Orthorhombic Cu2Au3Sn from first principles

This crystal was derived from Cu2In3Sn (Cmmm; itself made from In by substitution) by replacing In by Au.

We optimised the atoms and lattice with plane-wave r2SCAN in our DFT code, keeping the symmetry. For comparison we relaxed it with the hybrid HSE06 (our DFT code), PBEsol (our DFT code) and the machine-learned potential PET-OMAD-S.

Computing times, on virtual CPUs of a shared AMD EPYC server
Method | k-points | One run
r2SCAN (our DFT code) | 9×9×9 | 72 s on 1 CPU
r2SCAN (GPAW) | 9×9×9 | not given
PBEsol (our DFT code) | 9×9×9 | 48 s on 1 CPU
r2SCAN+SOC (our DFT code) | 9×9×9 | 80 s on 2 CPUs
SCAN+rVV10 (VASP) | 9×9×9 | not given
HSE06 (our DFT code) | 7×7×7 | 40 s on 6 CPUs
PET-OMAD-S | n/a | under 1 s on 1 CPU
One run is the wall time to compute the 6-atom cell from scratch, at fixed geometry with those k-points, plus any analysis of its bands, orbitals and charges, which differs between methods.

HSE06 tends to make a metal's bands too wide and its moments too large, so a GGA is often nearer to measurement. The density of states is a broadened average over interpolated bands, and can be 20% or more from the value at the Fermi level itself.

The crystal is orthorhombic (Cmmm). Its primitive cell in JSON:
{"lattice_angstrom": [[2.0982, -6.189, 0.0], [2.0982, 6.189, 0.0], [0.0, 0.0, 3.8067]], "species": ["Cu", "Cu", "Au", "Au", "Au", "Sn"], "fractional": [[0.3298, 0.6702, 0.5], [0.6702, 0.3298, 0.5], [0.8246, 0.1754, 0.0], [0.5, 0.5, 0.0], [0.1754, 0.8246, 0.0], [0.0, 0.0, 0.5]]}

Property | Method and value
Formation energy (eV/atom) | r2SCAN gives 0.016, HSE06 gives −0.051, PBEsol gives −0.024, PET-OMAD-S gives −0.024
Volume per atom (Å³) | r2SCAN gives 16.48, HSE06 gives 16.66, PBEsol gives 16.09, PET-OMAD-S gives 16.11
Bulk modulus (GPa) | PBEsol gives 141
Density of states at E_F (states/eV per atom) | r2SCAN gives 0.28, HSE06 gives 0.25, PBEsol gives 0.29
Shear modulus (GPa) | PBEsol gives 23
Debye temperature from elasticity (K) | PBEsol gives 170
Highest phonon at Γ (cm⁻¹) | PBEsol gives 160, PET-OMAD-S gives 157

It has no band gap in r2SCAN. It has none in HSE06 either.

At 0 K, PBEsol finds no imaginary vibration at the zone centre, though PET-OMAD-S finds almost no stiffness against one strain.